Tetragonal PdRh3Ni4As2P2 from first principles

PdRh3Ni4As2P2 was modelled from Rh2Ni2AsP (P4mm) by replacing 25% of the Rh by Pd in an ordered pattern.

The geometry is from PBEsol (420 eV cutoff) under symmetry constraints. Values from the machine-learned potential PET-OMat-S follow a separate relaxation.

Computing times, on virtual CPUs of a shared Intel Xeon server
Method | k-points | One run
PBEsol | 7×7×7 | 2.3 min on 1 CPU
r2SCAN | 7×7×7 | 2.4 min on 1 CPU
PET-OMat-S | n/a | under 1 s on 1 CPU
PBEsol+DMFT (w2dynamics) | 8×8×8 | not given
One run is the wall time to compute the 12-atom cell from scratch, at fixed geometry with those k-points, plus any analysis of its bands, orbitals and charges, which differs between methods. DMFT's k-points and times are for primitive cells, which can have fewer atoms, and one run covers its bands and all the iterations of its loop.

The properties listed below are for a state with no moment on Ni. The formation energy's elemental references include orthorhombic P. The density of states is a broadened average over interpolated bands, and can be 20% or more from the value at the Fermi level itself.

data_PdRh3Ni4As2P2
_symmetry_space_group_name_H-M 'I4mm'
_symmetry_Int_Tables_number 107
_cell_length_a 4.996
_cell_length_b 4.996
_cell_length_c 11.992
_cell_angle_alpha 90
_cell_angle_beta 90
_cell_angle_gamma 90
loop_
_atom_site_label
_atom_site_fract_x
_atom_site_fract_y
_atom_site_fract_z
P1 0 0.5 0.1164
Ni1 0.2508 0.2508 0.5
As1 0 0 0.3711
As2 0 0 0.8676
Pd1 0 0 0.1731
Rh1 0 0 0.6714
Rh2 0 0.5 0.3036

Property | PBEsol | PET-OMat-S
Formation energy (eV/atom) | −0.550 | −0.490
Volume per atom (Å³) | 12.47 | 12.93
Bulk modulus (GPa) | 219 | 194
Density of states within 0.4 eV of E_F (states/eV per atom) | 0.36 | n/a
Shear modulus (GPa) | 69 | 58
Debye temperature from elasticity (K) | 389 | 359

It has no band gap in PBEsol, and the states at the Fermi level are mainly Ni d and Rh d. Dynamical mean-field theory (PBEsol+DMFT in w2dynamics; U = 8.5 eV and J = 0.93 eV on Ni d; U = 5.1 eV and J = 0.7 eV on Pd d; U = 4.5 eV and J = 0.67 eV on Rh d; a static U of 2 eV on As p and 2 eV on P p) describes the paramagnet at 600 K. Such results depend on U and J, and some true Mott insulators stay metals. The paramagnet is a Fermi liquid. It has a mass enhancement of 1.2 and no large unscreened d moment.

At 0 K, PBEsol finds no imaginary vibration at the zone centre.